HfTiSb (P4/nmm)

The starting structure is a calculated one from the Alexandria database (agm005625311).

Method
We optimised the atoms and lattice with plane-wave r2SCAN in our DFT code, keeping the symmetry. For comparison we relaxed it with the hybrid HSE06 (our DFT code).

Computing times, on virtual CPUs of a shared AMD EPYC server
Method | k-points | One run
r2SCAN (our DFT code) | 9×9×5 | 49 s on 1 CPU
OFR2 (VASP) | 9×9×5 | not given
r2SCAN+D3(BJ)-ATM (our DFT code) | 9×9×5 | 30 s on 1 CPU
HSE06 (our DFT code) | 7×7×4 | 45 s on 4 CPUs
HSE12s (our DFT code) | 7×7×4 | 43 s on 4 CPUs
PBEsol+DMFT (w2dynamics) | 10×10×6 | not given
One run is the wall time to compute the 6-atom cell from scratch, at fixed geometry with those k-points, plus any analysis of its bands, orbitals and charges, which differs between methods. DMFT's k-points and times are for primitive cells, which can have fewer atoms, and one run covers its bands and all the iterations of its loop.

The plasma energy is the unscreened one, from the bands' slopes on the Fermi surface, which was sampled on a fine grid of its own, and not on the k-mesh. It is not the plasmon's energy, which is shifted by transitions between bands. Among metals that have been measured, Drude fits to optical data mostly come within 10% of such values for simple and noble metals. They are up to about 40% lower for transition metals and their compounds, and lower still for strongly correlated ones. The mean over directions is a root mean square, and can be far from the value in any one direction: here the values in the basal plane and along c differ by a factor of up to 1.7. Spin-orbit coupling can matter with Hf: in tests on metals with 5d elements, it lowered the plasma energy by 5% typically and 17% at most. The resistivity is only the part that phonons cause in a perfect, ordered crystal, by the Boltzmann equation with harmonic phonons and no thermal expansion. In tests, half of 74 compounds measured 1.1 to 2 times r2SCAN's value, or 1.2 to 2.1 times PBEsol's, in part from their defects. A quarter measured more, carbides often several times as much, and a few about a third less than was computed. Spin-orbit coupling is left out, and can matter with Hf: in tests with Ta, W, Re, Ir and Pt, leaving it out put the resistivity 4 to 36% low. The mean over directions is the inverse of the mean conductivity, and is near a polycrystal's value. HSE06 tends to make a metal's bands too wide and its moments too large, so a GGA is often nearer to measurement.

Structure
The crystal is tetragonal (P4/nmm). Its primitive cell in extended XYZ format, in Å:
6
Lattice="3.9177 0 0 0 3.9177 0 0 0 7.8458" pbc="T T T"
Ti 0 0 0
Ti 1.959 1.959 0
Sb 1.959 0 5.833
Sb 0 1.959 2.013
Hf 1.959 0 2.898
Hf 0 1.959 4.948

Properties
Method | Formation energy (eV/atom) | Volume per atom (Å³) | Resistivity from phonons at 300 K (mean over directions), in μΩ cm | Drude plasma energy (mean over directions), in eV
r2SCAN | −0.590 | 20.07 | 24.6 | 3.68
HSE06 | −0.635 | 19.98 | n/a | n/a

It has no band gap in r2SCAN, and the states at the Fermi level are mainly Ti d and Hf d. It has none in HSE06 or HSE12s either. Dynamical mean-field theory (PBEsol+DMFT in w2dynamics; U = 3.7 eV and J = 0.57 eV on Ti d; a static U of 2 eV on Sb p) describes the paramagnet at 600 K. Such results depend on U and J, and some true Mott insulators stay metals. The paramagnet is a Fermi liquid. It has a mass enhancement of 1.2 and no large unscreened d moment.

Stability
At 0 K, r2SCAN finds no imaginary vibration in a supercell of 108 atoms.